Relaxed structures: LaPd4Ag2

One point defect at a time was put into LaPd4Ag2: Ag-on-Pd antisite; Ag vacancy; La vacancy. The perfect cell has 28 atoms. Its lattice was held, and the atoms relaxed.

A neutral Ag-on-Pd antisite in LaPd4Ag2 (I4/mmm), 28-atom cell, relaxed in r2SCAN:
{"group": "Imm2", "cell": {"a": 9.688, "b": 10.881, "c": 9.688}, "sites": [["Ag", "2a", 0, 0, 0.3096], ["Ag", "8e", 0.2492, 0.3749, 0.7499], ["Ag", "8e", 0.2498, 0.3748, 0.2501], ["La", "2a", 0, 0, 0.9864], ["La", "2b", 0, 0.5, 0.0015], ["La", "4d", 0, 0.2592, 0.5027], ["Pd", "2a", 0, 0, 0.6901], ["Pd", "2b", 0, 0.5, 0.3014], ["Pd", "2b", 0, 0.5, 0.699], ["Pd", "4c", 0.2018, 0.5, 0.5], ["Pd", "4c", 0.2062, 0, 0.5008], ["Pd", "4d", 0, 0.247, 0.1995], ["Pd", "4d", 0, 0.2488, 0.8021], ["Pd", "8e", 0.1997, 0.2499, 0.0005]]}

A neutral Ag-on-Pd antisite in LaPd4Ag2 (I4/mmm), 28-atom cell, relaxed in PBEsol:
{"group": "Imm2", "cell": {"a": 9.594, "b": 10.749, "c": 9.594}, "sites": [["Ag", "2a", 0, 0, 0.3089], ["Ag", "8e", 0.2493, 0.3749, 0.7499], ["Ag", "8e", 0.25, 0.3748, 0.2501], ["La", "2a", 0, 0, 0.9879], ["La", "2b", 0, 0.5, 0.0013], ["La", "4d", 0, 0.2582, 0.5025], ["Pd", "2a", 0, 0, 0.6905], ["Pd", "2b", 0, 0.5, 0.3014], ["Pd", "2b", 0, 0.5, 0.6989], ["Pd", "4c", 0.2014, 0.5, 0.5], ["Pd", "4c", 0.206, 0, 0.5008], ["Pd", "4d", 0, 0.2481, 0.1993], ["Pd", "4d", 0, 0.2489, 0.802], ["Pd", "8e", 0.1996, 0.2498, 0.0005]]}

A neutral Ag vacancy in LaPd4Ag2 (I4/mmm), 28-atom cell, relaxed in r2SCAN:
{"group": "I-42m", "cell": {"a": 9.688, "c": 10.881}, "sites": [["Ag", "2a", 0, 0, 0], ["Ag", "4c", 0, 0.5, 0], ["Ag", "4d", 0, 0.5, 0.25], ["Ag", "4e", 0, 0, 0.2612], ["La", "8i", 0.2487, 0.2487, 0.6239], ["Pd", "16j", 0.0489, 0.2487, 0.8728], ["Pd", "16j", 0.0514, 0.249, 0.378]]}

A neutral Ag vacancy in LaPd4Ag2 (I4/mmm), 28-atom cell, relaxed in PBEsol:
{"group": "I-42m", "cell": {"a": 9.594, "c": 10.749}, "sites": [["Ag", "2a", 0, 0, 0], ["Ag", "4c", 0, 0.5, 0], ["Ag", "4d", 0, 0.5, 0.25], ["Ag", "4e", 0, 0, 0.2609], ["La", "8i", 0.249, 0.249, 0.6242], ["Pd", "16j", 0.0491, 0.2488, 0.8728], ["Pd", "16j", 0.0513, 0.2488, 0.3782]]}

A neutral La vacancy in LaPd4Ag2 (I4/mmm), 28-atom cell, relaxed in r2SCAN:
{"group": "I4/mmm", "cell": {"a": 9.688, "c": 10.881}, "sites": [["Ag", "16m", 0.2492, 0.2492, 0.3753], ["La", "2b", 0, 0, 0.5], ["La", "4d", 0, 0.5, 0.25], ["Pd", "8i", 0, 0.2631, 0], ["Pd", "8j", 0, 0.3292, 0.5], ["Pd", "16n", 0, 0.2002, 0.254]]}

A neutral La vacancy in LaPd4Ag2 (I4/mmm), 28-atom cell, relaxed in PBEsol:
{"group": "I4/mmm", "cell": {"a": 9.594, "c": 10.749}, "sites": [["Ag", "16m", 0.249, 0.249, 0.3755], ["La", "2b", 0, 0, 0.5], ["La", "4d", 0, 0.5, 0.25], ["Pd", "8i", 0, 0.2522, 0], ["Pd", "8j", 0, 0.3378, 0.5], ["Pd", "16n", 0, 0.2, 0.2553]]}
